Relaxed structures: CoFe

In CoFe, every Co atom was replaced by Mn or Ni. Each began in the structure of CoFe, and the atoms and the lattice relaxed within its symmetry.

MnFe (Cmme), spin-polarized, relaxed in PBEsol (VASP):
{"group": "Cmme", "cell": {"a": 2.747, "b": 3.923, "c": 7.929}, "sites": [["Fe", "4g", 0, 0.25, 0.1263], ["Mn", "4g", 0, 0.25, 0.6212]]}

NiFe (P4/nmm), spin-polarized, relaxed in PBEsol (VASP):
{"group": "P4/nmm", "origin": 2, "cell": {"a": 2.442, "c": 7.185}, "sites": [["Fe", "2c", 0.25, 0.25, 0.8686], ["Ni", "2c", 0.25, 0.25, 0.3772]]}
